Relaxed structures: PdNi3GeSi3

A uniaxial stress strained PdNi3GeSi3 along [010]. Positive strain is tensile. Indices refer to the conventional cell of the ordered crystal (Pm). The atoms and the rest of the lattice relaxed, so that the only stress is the imposed one.

PdNi3GeSi3 (Pm), relaxed in PBE (VASP):
{"group": "Pm", "cell": {"a": 5.367, "b": 3.394, "c": 5.861, "beta": 90.34}, "sites": [["Ge", "1b", 0.3099, 0.5, 0.9078], ["Ni", "1a", 0.5139, 0, 0.6901], ["Ni", "1a", 0.9996, 0, 0.8043], ["Ni", "1b", 0.9907, 0.5, 0.1944], ["Pd", "1b", 0.4959, 0.5, 0.3156], ["Si", "1a", 0.168, 0, 0.4301], ["Si", "1a", 0.6962, 0, 0.0701], ["Si", "1b", 0.8258, 0.5, 0.5876]]}

PdNi3GeSi3 (Pm), -2% uniaxial strain along [010], relaxed in PBE (VASP):
{"group": "Pm", "cell": {"a": 5.424, "b": 3.326, "c": 5.903, "beta": 90.39}, "sites": [["Ge", "1b", 0.3095, 0.5, 0.9112], ["Ni", "1a", 0.5145, 0, 0.6899], ["Ni", "1a", 0.9984, 0, 0.8049], ["Ni", "1b", 0.9911, 0.5, 0.1944], ["Pd", "1b", 0.4964, 0.5, 0.3154], ["Si", "1a", 0.1688, 0, 0.4336], ["Si", "1a", 0.6958, 0, 0.0664], ["Si", "1b", 0.8253, 0.5, 0.5841]]}

PdNi3GeSi3 (Pm), -1% uniaxial strain along [010], relaxed in PBE (VASP):
{"group": "Pm", "cell": {"a": 5.393, "b": 3.36, "c": 5.881, "beta": 90.37}, "sites": [["Ge", "1b", 0.3097, 0.5, 0.9095], ["Ni", "1a", 0.5142, 0, 0.69], ["Ni", "1a", 0.9991, 0, 0.8047], ["Ni", "1b", 0.9908, 0.5, 0.1943], ["Pd", "1b", 0.4961, 0.5, 0.3155], ["Si", "1a", 0.1683, 0, 0.4319], ["Si", "1a", 0.696, 0, 0.0682], ["Si", "1b", 0.8257, 0.5, 0.5859]]}

PdNi3GeSi3 (Pm), +1% uniaxial strain along [010], relaxed in PBE (VASP):
{"group": "Pm", "cell": {"a": 5.338, "b": 3.428, "c": 5.839, "beta": 90.33}, "sites": [["Ge", "1b", 0.3102, 0.5, 0.9059], ["Ni", "1a", 0.0002, 0, 0.804], ["Ni", "1a", 0.5137, 0, 0.6902], ["Ni", "1b", 0.9904, 0.5, 0.1944], ["Pd", "1b", 0.4956, 0.5, 0.3157], ["Si", "1a", 0.1676, 0, 0.4282], ["Si", "1a", 0.6962, 0, 0.0721], ["Si", "1b", 0.8261, 0.5, 0.5895]]}

PdNi3GeSi3 (Pm), +2% uniaxial strain along [010], relaxed in PBE (VASP):
{"group": "Pm", "cell": {"a": 5.312, "b": 3.462, "c": 5.815, "beta": 90.31}, "sites": [["Ge", "1b", 0.3105, 0.5, 0.9039], ["Ni", "1a", 0.0008, 0, 0.804], ["Ni", "1a", 0.5136, 0, 0.6902], ["Ni", "1b", 0.9902, 0.5, 0.1942], ["Pd", "1b", 0.4952, 0.5, 0.3159], ["Si", "1a", 0.1671, 0, 0.4263], ["Si", "1a", 0.6962, 0, 0.0741], ["Si", "1b", 0.8264, 0.5, 0.5913]]}

PdNi3GeSi3 (Pm), +2% uniaxial strain along [010], other dimensions held, relaxed in PBE (VASP):
{"group": "Pm", "cell": {"a": 5.367, "b": 3.462, "c": 5.861, "beta": 90.35}, "sites": [["Ge", "1b", 0.3091, 0.5, 0.9052], ["Ni", "1a", 0.513, 0, 0.6909], ["Ni", "1a", 0.9992, 0, 0.8028], ["Ni", "1b", 0.9909, 0.5, 0.1954], ["Pd", "1b", 0.4963, 0.5, 0.3152], ["Si", "1a", 0.1687, 0, 0.4277], ["Si", "1a", 0.6972, 0, 0.073], ["Si", "1b", 0.8255, 0.5, 0.5897]]}
